Crystal record: Sc6TaO12 (R-3)

Sc6TaO12 was built from Y6TaO12 (R-3) by replacing Y by Gd, then replacing Gd by Sc.

VASP relaxed the cell in PBEsol, with PBE PAW potentials (O, Sc_sv, Ta_pv), a 520 eV cutoff, Gaussian smearing of 0.1 eV. A copy was also relaxed with the machine-learned potential SevenNet-l3i5.

Computing times, on virtual CPUs of a shared Intel Xeon server
Method | k-points | One run
PBEsol (VASP) | 5×5×5 | 58 s on 16 CPUs
TM (VASP) | 5×5×5 | 4 min on 4 CPUs
r2SCAN (VASP) | 5×5×5 | 94 s on 16 CPUs
SevenNet-l3i5 | n/a | 2 s on 1 CPU
One run is the wall time to compute the 19-atom cell from scratch, at fixed geometry with those k-points, plus any analysis of its bands, orbitals and charges, which differs between methods.

The density of states is a broadened average over interpolated bands, and can be 20% or more from the value at the Fermi level itself.

The crystal is trigonal (R-3). Its primitive cell in extended XYZ format, in Å:
19
Lattice="4.6272 2.6715 2.9014 -4.6272 2.6715 2.9014 0 -5.3431 2.9014" pbc="T T T"
O -1.117 1.509 5.273
O 1.117 -1.509 3.431
O 1.865 0.213 5.273
O -1.865 -0.213 3.431
O -0.748 -1.721 5.273
O 0.748 1.721 3.431
O -1.023 -4.004 3.948
O 1.023 4.004 4.756
O -2.956 2.887 3.948
O 2.956 -2.887 4.756
O 3.978 1.116 3.948
O -3.978 -1.116 4.756
Sc -1.333 1.737 3.12
Sc 1.333 -1.737 5.584
Sc 2.171 0.286 3.12
Sc -2.171 -0.286 5.584
Sc -0.838 -2.023 3.12
Sc 0.838 2.023 5.584
Ta 0 0 0

Property | Method and value
Formation energy (eV/atom) | PBEsol gives −3.397, SevenNet-l3i5 gives −3.298
Volume per atom (Å³) | PBEsol gives 11.33, SevenNet-l3i5 gives 11.71
Bulk modulus (GPa) | SevenNet-l3i5 gives 144
Density of states within 0.4 eV of E_F (states/eV per atom) | PBEsol gives 0.58

It has no band gap in PBEsol, and the states at the Fermi level are mainly O p.

At 0 K, SevenNet-l3i5 finds no imaginary vibration at the zone centre.